Relaxed structures: HfPd5

In HfPd5, every Hf atom was replaced by Ti or Ta. Each began in the structure of HfPd5, and the atoms and the lattice relaxed within its symmetry.

TaPd5 (F-43m), held on the lattice of HfPd5, relaxed in PBE (GPAW):
{"group": "F-43m", "cell": {"a": 7.347}, "sites": [["Pd", "4c", 0.25, 0.25, 0.25], ["Pd", "16e", 0.125, 0.125, 0.625], ["Ta", "4a", 0, 0, 0]]}
